Trigonal Ba2SrTi3O9 from first principles

Ba2SrTi3O9 was modelled from BaTiO3 (R3m) by replacing 33.3% of the Ba by Sr in an ordered pattern.

How was it computed?
PBE: plane-wave DFT (GPAW), gave the structure
r2SCANh: hybrid DFT (VASP), at the PBE geometry
MACE-MPA-0: machine-learned potential, relaxed for itself

Computing times, on virtual CPUs of a shared server
Method | k-points | One run
PBE (GPAW) | 5×5×4 | 4.1 min on 4 CPUs
TPSS (Quantum ESPRESSO) | 5×5×4 | not given
r2SCANh (VASP) | 3×3×2 | not given
MACE-MPA-0 | n/a | under 1 s on 1 CPU
One run is the wall time to compute the 15-atom cell from scratch, at fixed geometry with those k-points, plus any analysis of its bands, orbitals and charges, which differs between methods.

What does the calculation predict?
Property | Method and value
Band gap (eV) | PBE gives 2.40, r2SCANh gives 3.55
Formation energy (eV/atom) | PBE gives −3.081, MACE-MPA-0 gives −3.248
Volume per atom (Å³) | PBE gives 13.07, MACE-MPA-0 gives 13.10
Bulk modulus (GPa) | MACE-MPA-0 gives 112

In PBE the gap is indirect; the valence edge is mainly O p; the conduction edge is mainly Ti d.

What has been measured?
A sample of this composition has been made, with a cell that fits P4mm (Berenov et al., 2016).

What is known of its stability?
At 0 K, MACE-MPA-0 finds no imaginary vibration in a supercell of 60 atoms. Its PBE energy of mixing from BaTiO3 and SrTiO3 in the R3m structure is +6 meV/atom.

Where are the atoms?
The crystal is trigonal (P3m1). Its primitive cell in extended XYZ format, in Å:
15
Lattice="5.6867 0 0 2.8433 0 4.9248 0 -7.0016 0" pbc="T T T"
O 7.135 -4.58 4.12
O 1.429 -2.197 0.825
O 4.285 -6.9 2.474
O 4.238 -4.58 4.12
O 4.258 -2.197 0.825
O 7.088 -6.9 2.474
O 5.687 -4.58 1.61
O 2.843 -2.197 3.275
O 5.687 -6.9 4.902
Ti 0 -3.61 0
Ti 2.843 -1.241 1.642
Ti 5.687 -5.936 3.283
Sr 0 -0.072 0
Ba 2.843 -4.679 1.642
Ba 5.687 -2.336 3.283